Relaxed structures: SnO2

In SnO2, every Sn atom was replaced by Ge, Hf or W. Each began in the structure of SnO2, and the atoms and the lattice relaxed within its symmetry.

SnO2 (Pa-3), relaxed in PBEsol (VASP):
{"group": "Pa-3", "cell": {"a": 5.117}, "sites": [["O", "8c", 0.1607, 0.6607, 0.8393], ["Sn", "4a", 0, 0, 0]]}

GeO2 (Pa-3), relaxed in PBEsol (VASP):
{"group": "Pa-3", "cell": {"a": 4.712}, "sites": [["Ge", "4a", 0, 0, 0], ["O", "8c", 0.1566, 0.6566, 0.8434]]}

WO2 (Pa-3), relaxed in PBEsol (VASP):
{"group": "Pa-3", "cell": {"a": 4.963}, "sites": [["O", "8c", 0.1524, 0.6524, 0.8476], ["W", "4a", 0, 0, 0]]}

WO2 (Pa-3), relaxed in PBE (GPAW):
{"group": "Pa-3", "cell": {"a": 5.004}, "sites": [["O", "8c", 0.153, 0.653, 0.847], ["W", "4a", 0, 0, 0]]}

WO2 (Pa-3), relaxed in r2SCAN (VASP):
{"group": "Pa-3", "cell": {"a": 4.972}, "sites": [["O", "8c", 0.153, 0.653, 0.847], ["W", "4a", 0, 0, 0]]}

WO2 (Pa-3), held on the lattice of SnO2, relaxed in PBEsol (VASP):
{"group": "Pa-3", "cell": {"a": 5.117}, "sites": [["O", "8c", 0.1561, 0.6561, 0.8439], ["W", "4a", 0, 0, 0]]}
